Relaxed structures: Mo3ReS8

Sheets with different numbers of (100) layers were taken from layered Mo3ReS8, stacked as in the bulk. Indices refer to the conventional cell of the ordered crystal (Pm). On the hexagonal axes of the simpler crystal in which Mo and Re aren't told apart, (100) is of the type {0001}. Each sheet stands free in vacuum, and its atoms and in-plane lattice relaxed.

Mo3ReS8 (Pm), relaxed in PBE+D3(BJ) (VASP):
{"group": "Pm", "cell": {"a": 6.259, "b": 3.134, "c": 10.857, "beta": 106.7}, "sites": [["Mo", "1a", 0.9989, 0, 0.4981], ["Mo", "1a", 0.9993, 0, 0.9972], ["Mo", "1b", 0.9995, 0.5, 0.2501], ["Re", "1b", 0.999, 0.5, 0.754], ["S", "1a", 0.2599, 0, 0.7114], ["S", "1a", 0.2614, 0, 0.2086], ["S", "1a", 0.738, 0, 0.1219], ["S", "1a", 0.7385, 0, 0.6254], ["S", "1b", 0.2633, 0.5, 0.4605], ["S", "1b", 0.2656, 0.5, 0.9601], ["S", "1b", 0.7329, 0.5, 0.872], ["S", "1b", 0.7356, 0.5, 0.3727]]}

A sheet of Mo3ReS8 (Pm), 1 layer, relaxed in PBE+D3(BJ) (VASP):
12
Lattice="11.0172 0 0 0 3.1406 0 0 0 16.1957" pbc="T T F"
S 1.824 0 6.532
S 4.563 1.57 6.516
S 10.125 1.57 6.503
S 7.349 0 6.596
Mo 0 0 8.097
Mo 5.413 0 8.097
Mo 2.75 1.57 8.097
Re 8.382 1.57 8.097
S 7.349 0 9.599
S 1.824 0 9.662
S 4.563 1.57 9.679
S 10.125 1.57 9.692

A sheet of Mo3ReS8 (Pm), 2 layers, relaxed in PBE+D3(BJ) (VASP):
24
Lattice="10.8577 0 0 0 3.1334 0 0 0 22.1929" pbc="T T F"
S 1.794 0 6.514
S 7.258 0 6.541
S 4.525 1.567 6.503
S 9.955 1.567 6.475
Mo 5.397 0 8.091
Mo 10.824 0 8.081
Mo 2.718 1.567 8.084
Re 8.215 1.567 8.084
S 7.264 0 9.648
S 1.791 0 9.652
S 4.52 1.567 9.673
S 9.955 1.567 9.697
S 3.59 0 12.534
S 9.051 0 12.518
S 0.877 1.567 12.517
S 6.321 1.567 12.521
Mo 1.768 0 14.11
Mo 7.222 0 14.104
Mo 4.509 1.567 14.108
Re 9.957 1.567 14.111
S 3.592 0 15.68
S 9.05 0 15.677
S 0.876 1.567 15.696
S 6.323 1.567 15.686
